Relaxed structures: CaAu2In2

Films of CaAu2In2 with (100) faces were cut to different thicknesses. Each has the bulk's composition, and bare surfaces. Indices refer to the conventional cell of the ordered crystal (I4/mmm). The in-plane lattice was held at the bulk's, and all atoms relaxed.

CaAu2In2 (I4/mmm), relaxed in r2SCAN:
{"group": "I4/mmm", "cell": {"a": 4.363, "c": 12.445}, "sites": [["Au", "4e", 0, 0, 0.3925], ["Ca", "2a", 0, 0, 0], ["In", "4d", 0, 0.5, 0.25]]}

CaAu2In2 (I4/mmm), relaxed in PBEsol:
{"group": "I4/mmm", "cell": {"a": 4.311, "c": 12.468}, "sites": [["Au", "4e", 0, 0, 0.3936], ["Ca", "2a", 0, 0, 0], ["In", "4d", 0, 0.5, 0.25]]}

CaAu2In2 (I4/mmm), relaxed in r2SCAN+D3(BJ)-ATM:
{"group": "I4/mmm", "cell": {"a": 4.337, "c": 12.438}, "sites": [["Au", "4e", 0, 0, 0.3929], ["Ca", "2a", 0, 0, 0], ["In", "4d", 0, 0.5, 0.25]]}

The (100) surface of CaAu2In2 (I4/mmm), 4.3 Å film, relaxed in r2SCAN:
10
Lattice="12.4513 0 0 0 4.3625 0 0 0 15.1524" pbc="T T F"
In 3.119 0 6.041
In 9.332 0 6.041
Au 1.431 2.181 6.837
Ca 6.226 2.181 6.797
Au 11.021 2.181 6.837
Au 4.795 0 8.315
Au 7.656 0 8.315
Ca 0 0 8.356
In 3.106 2.181 9.111
In 9.345 2.181 9.111

The (100) surface of CaAu2In2 (I4/mmm), 4.3 Å film, relaxed in PBEsol:
10
Lattice="12.4683 0 0 0 4.311 0 0 0 15.1524" pbc="T T F"
In 3.108 0 6.087
In 9.361 0 6.087
Au 1.404 2.155 6.84
Ca 6.234 2.155 6.797
Au 11.064 2.155 6.84
Au 4.83 0 8.312
Au 7.639 0 8.312
Ca 0 0 8.356
In 3.127 2.155 9.065
In 9.342 2.155 9.065

The (100) surface of CaAu2In2 (I4/mmm), 4.3 Å film, relaxed in r2SCAN+D3(BJ)-ATM:
10
Lattice="12.4376 0 0 0 4.3366 0 0 0 15.1524" pbc="T T F"
In 3.134 0 6.045
In 9.304 0 6.045
Au 1.425 2.168 6.825
Ca 6.219 2.168 6.785
Au 11.012 2.168 6.825
Au 4.793 0 8.328
Au 7.644 0 8.328
Ca 0 0 8.367
In 3.085 2.168 9.107
In 9.353 2.168 9.107

The (100) surface of CaAu2In2 (I4/mmm), 6.5 Å film, relaxed in r2SCAN:
15
Lattice="12.4513 0 0 0 4.3625 0 0 0 17.3048" pbc="T T F"
In 3.098 0 6.254
In 9.353 0 6.254
Au 1.35 2.181 6.693
Au 11.101 2.181 6.693
Ca 6.226 2.181 6.859
Ca 0 0 8.652
Au 4.87 0 8.652
Au 7.581 0 8.652
In 3.235 2.181 8.652
In 9.217 2.181 8.652
Ca 6.226 2.181 10.446
Au 1.35 2.181 10.612
Au 11.101 2.181 10.612
In 3.098 0 11.05
In 9.353 0 11.05

The (100) surface of CaAu2In2 (I4/mmm), 6.5 Å film, relaxed in PBEsol:
15
Lattice="12.4683 0 0 0 4.311 0 0 0 17.3048" pbc="T T F"
In 3.092 0 6.307
In 9.376 0 6.307
Au 1.332 2.155 6.695
Au 11.137 2.155 6.695
Ca 6.234 2.155 6.888
Ca 0 0 8.652
Au 4.889 0 8.652
Au 7.579 0 8.652
In 3.212 2.155 8.652
In 9.257 2.155 8.652
Ca 6.234 2.155 10.417
Au 1.332 2.155 10.61
Au 11.137 2.155 10.61
In 3.092 0 10.998
In 9.376 0 10.998

The (100) surface of CaAu2In2 (I4/mmm), 6.5 Å film, relaxed in r2SCAN+D3(BJ)-ATM:
15
Lattice="12.4376 0 0 0 4.3366 0 0 0 17.3048" pbc="T T F"
In 3.109 0 6.255
In 9.328 0 6.255
Au 1.346 2.168 6.691
Au 11.091 2.168 6.691
Ca 6.219 2.168 6.854
Ca 0 0 8.652
Au 4.868 0 8.652
Au 7.57 0 8.652
In 3.221 2.168 8.652
In 9.217 2.168 8.652
Ca 6.219 2.168 10.451
Au 1.346 2.168 10.614
Au 11.091 2.168 10.614
In 3.109 0 11.05
In 9.328 0 11.05

The (100) surface of CaAu2In2 (I4/mmm), 8.6 Å film, relaxed in r2SCAN:
20
Lattice="12.4513 0 0 0 4.3625 0 0 0 19.4573" pbc="T T F"
In 3.076 0 6.165
In 9.376 0 6.165
Au 1.351 2.181 6.644
Au 11.101 2.181 6.644
Ca 6.226 2.181 6.891
Au 4.867 0 8.549
Au 7.584 0 8.549
Ca 0 0 8.652
In 3.127 2.181 8.686
In 9.324 2.181 8.686
In 3.099 0 10.771
In 9.353 0 10.771
Ca 6.226 2.181 10.805
Au 1.358 2.181 10.909
Au 11.093 2.181 10.909
Ca 0 0 12.566
Au 4.875 0 12.814
Au 7.576 0 12.814
In 3.15 2.181 13.292
In 9.301 2.181 13.292

The (100) surface of CaAu2In2 (I4/mmm), 8.6 Å film, relaxed in PBEsol:
20
Lattice="12.4683 0 0 0 4.311 0 0 0 19.4573" pbc="T T F"
In 3.081 0 6.226
In 9.388 0 6.226
Au 1.335 2.155 6.665
Au 11.133 2.155 6.665
Ca 6.234 2.155 6.934
Au 4.89 0 8.585
Au 7.579 0 8.585
Ca 0 0 8.653
In 3.132 2.155 8.683
In 9.336 2.155 8.683
In 3.102 0 10.775
In 9.366 0 10.775
Ca 6.234 2.155 10.805
Au 1.344 2.155 10.872
Au 11.124 2.155 10.872
Ca 0 0 12.523
Au 4.899 0 12.792
Au 7.569 0 12.792
In 3.153 2.155 13.232
In 9.315 2.155 13.232

The (100) surface of CaAu2In2 (I4/mmm), 8.6 Å film, relaxed in r2SCAN+D3(BJ)-ATM:
20
Lattice="12.4376 0 0 0 4.3366 0 0 0 19.4573" pbc="T T F"
In 3.092 0 6.173
In 9.346 0 6.173
Au 1.348 2.168 6.64
Au 11.089 2.168 6.64
Ca 6.219 2.168 6.894
Au 4.865 0 8.563
Au 7.573 0 8.563
Ca 0 0 8.655
In 3.117 2.168 8.685
In 9.321 2.168 8.685
In 3.102 0 10.772
In 9.336 0 10.772
Ca 6.219 2.168 10.802
Au 1.354 2.168 10.894
Au 11.084 2.168 10.894
Ca 0 0 12.564
Au 4.871 0 12.817
Au 7.567 0 12.817
In 3.127 2.168 13.284
In 9.311 2.168 13.284
